Relaxed structures: TiVO4

A uniaxial stress strained TiVO4 along [010]. Positive strain is tensile. Indices refer to the conventional cell of the ordered crystal (Cm). The atoms and the rest of the lattice relaxed, so that the only stress is the imposed one.

TiVO4 (Cm), +1% uniaxial strain along [010], spin-polarized, relaxed in PBE (VASP):
{"group": "Cm", "cell": {"a": 12.094, "b": 3.79, "c": 6.52, "beta": 106.51}, "sites": [["O", "2a", 0.0593, 0, 0.371], ["O", "2a", 0.1355, 0, 0.0024], ["O", "2a", 0.1387, 0.5, 0.7082], ["O", "2a", 0.2387, 0.5, 0.3498], ["O", "2a", 0.2603, 0, 0.6536], ["O", "2a", 0.3634, 0.5, 0.9873], ["O", "2a", 0.3657, 0, 0.291], ["O", "2a", 0.4445, 0.5, 0.6359], ["Ti", "2a", 0.1968, 0, 0.2836], ["Ti", "2a", 0.4, 0.5, 0.2913], ["V", "2a", 0.0986, 0, 0.7093], ["V", "2a", 0.2984, 0.5, 0.7166]]}

TiVO4 (Cm), +2% uniaxial strain along [010], spin-polarized, relaxed in PBE (VASP):
{"group": "Cm", "cell": {"a": 12.055, "b": 3.828, "c": 6.502, "beta": 106.41}, "sites": [["O", "2a", 0.0594, 0, 0.3706], ["O", "2a", 0.1366, 0, 0.0027], ["O", "2a", 0.1378, 0.5, 0.7073], ["O", "2a", 0.2387, 0.5, 0.3496], ["O", "2a", 0.2601, 0, 0.6539], ["O", "2a", 0.3625, 0.5, 0.9869], ["O", "2a", 0.3667, 0, 0.2917], ["O", "2a", 0.4443, 0.5, 0.6359], ["Ti", "2a", 0.1981, 0, 0.2846], ["Ti", "2a", 0.3997, 0.5, 0.2918], ["V", "2a", 0.0989, 0, 0.7092], ["V", "2a", 0.2973, 0.5, 0.7159]]}

TiVO4 (Cm), +3% uniaxial strain along [010], spin-polarized, relaxed in PBE (VASP):
{"group": "Cm", "cell": {"a": 12.02, "b": 3.865, "c": 6.485, "beta": 106.33}, "sites": [["O", "2a", 0.0595, 0, 0.3701], ["O", "2a", 0.137, 0.5, 0.7064], ["O", "2a", 0.1376, 0, 0.0029], ["O", "2a", 0.2387, 0.5, 0.3496], ["O", "2a", 0.2599, 0, 0.6542], ["O", "2a", 0.3616, 0.5, 0.9866], ["O", "2a", 0.3675, 0, 0.2924], ["O", "2a", 0.4441, 0.5, 0.6358], ["Ti", "2a", 0.1994, 0, 0.2856], ["Ti", "2a", 0.3996, 0.5, 0.2923], ["V", "2a", 0.0991, 0, 0.7092], ["V", "2a", 0.2961, 0.5, 0.7151]]}

TiVO4 (Cm), +3% uniaxial strain along [010], other dimensions held, spin-polarized, relaxed in PBE (VASP):
{"group": "Cm", "cell": {"a": 12.136, "b": 3.865, "c": 6.538, "beta": 106.62}, "sites": [["O", "2a", 0.0588, 0, 0.3687], ["O", "2a", 0.1379, 0, 0.003], ["O", "2a", 0.1385, 0.5, 0.7069], ["O", "2a", 0.2393, 0.5, 0.3499], ["O", "2a", 0.2591, 0, 0.6537], ["O", "2a", 0.3614, 0.5, 0.9864], ["O", "2a", 0.3662, 0, 0.2923], ["O", "2a", 0.4453, 0.5, 0.6359], ["Ti", "2a", 0.1985, 0, 0.2849], ["Ti", "2a", 0.3997, 0.5, 0.2927], ["V", "2a", 0.0991, 0, 0.7095], ["V", "2a", 0.2964, 0.5, 0.7163]]}
